Relaxed structures: Pt3ZnO6

In Pt3ZnO6, every Zn atom was replaced by Mg, Cd or Hg. Each began in the structure of Pt3ZnO6, and the atoms and the lattice relaxed within its symmetry.

Pt3ZnO6 (Cmmm), relaxed in r2SCAN:
{"group": "Cmmm", "cell": {"a": 7.112, "b": 9.937, "c": 3.173}, "sites": [["O", "4j", 0, 0.1493, 0.5], ["O", "8p", 0.211, 0.3722, 0], ["Pt", "2b", 0, 0.5, 0], ["Pt", "4f", 0.25, 0.25, 0.5], ["Zn", "2a", 0, 0, 0]]}

Pt3ZnO6 (Cmmm), relaxed in PBEsol:
{"group": "Cmmm", "cell": {"a": 7.083, "b": 9.901, "c": 3.17}, "sites": [["O", "4j", 0, 0.1493, 0.5], ["O", "8p", 0.2114, 0.3725, 0], ["Pt", "2b", 0, 0.5, 0], ["Pt", "4f", 0.25, 0.25, 0.5], ["Zn", "2a", 0, 0, 0]]}

Pt3MgO6 (Cmmm), relaxed in r2SCAN:
{"group": "Cmmm", "cell": {"a": 7.094, "b": 9.91, "c": 3.187}, "sites": [["Mg", "2a", 0, 0, 0], ["O", "4j", 0, 0.1482, 0.5], ["O", "8p", 0.2129, 0.3727, 0], ["Pt", "2b", 0, 0.5, 0], ["Pt", "4f", 0.25, 0.25, 0.5]]}

Pt3CdO6 (Cmmm), relaxed in r2SCAN:
{"group": "Cmmm", "cell": {"a": 7.224, "b": 10.195, "c": 3.188}, "sites": [["Cd", "2a", 0, 0, 0], ["O", "4j", 0, 0.1624, 0.5], ["O", "8p", 0.206, 0.3705, 0], ["Pt", "2b", 0, 0.5, 0], ["Pt", "4f", 0.25, 0.25, 0.5]]}

Pt3CdO6 (Cmmm), relaxed in PBEsol:
{"group": "Cmmm", "cell": {"a": 7.199, "b": 10.155, "c": 3.181}, "sites": [["Cd", "2a", 0, 0, 0], ["O", "4j", 0, 0.1622, 0.5], ["O", "8p", 0.2062, 0.3708, 0], ["Pt", "2b", 0, 0.5, 0], ["Pt", "4f", 0.25, 0.25, 0.5]]}

Pt3HgO6 (Cmmm), relaxed in r2SCAN:
{"group": "Cmmm", "cell": {"a": 7.283, "b": 10.357, "c": 3.165}, "sites": [["Hg", "2a", 0, 0, 0], ["O", "4j", 0, 0.1693, 0.5], ["O", "8p", 0.2024, 0.3694, 0], ["Pt", "2b", 0, 0.5, 0], ["Pt", "4f", 0.25, 0.25, 0.5]]}

Pt3HgO6 (Cmmm), relaxed in PBEsol:
{"group": "Cmmm", "cell": {"a": 7.258, "b": 10.316, "c": 3.157}, "sites": [["Hg", "2a", 0, 0, 0], ["O", "4j", 0, 0.1692, 0.5], ["O", "8p", 0.2026, 0.3699, 0], ["Pt", "2b", 0, 0.5, 0], ["Pt", "4f", 0.25, 0.25, 0.5]]}

Pt3CdO6 (Cmmm), held on the lattice of Pt3ZnO6, relaxed in r2SCAN:
{"group": "Cmmm", "cell": {"a": 7.112, "b": 9.937, "c": 3.174}, "sites": [["Cd", "2a", 0, 0, 0], ["O", "4j", 0, 0.1614, 0.5], ["O", "8p", 0.2085, 0.3709, 0], ["Pt", "2b", 0, 0.5, 0], ["Pt", "4f", 0.25, 0.25, 0.5]]}

Pt3CdO6 (Cmmm), held on the lattice of Pt3ZnO6, relaxed in PBEsol:
{"group": "Cmmm", "cell": {"a": 7.083, "b": 9.901, "c": 3.17}, "sites": [["Cd", "2a", 0, 0, 0], ["O", "4j", 0, 0.1609, 0.5], ["O", "8p", 0.2087, 0.3711, 0], ["Pt", "2b", 0, 0.5, 0], ["Pt", "4f", 0.25, 0.25, 0.5]]}
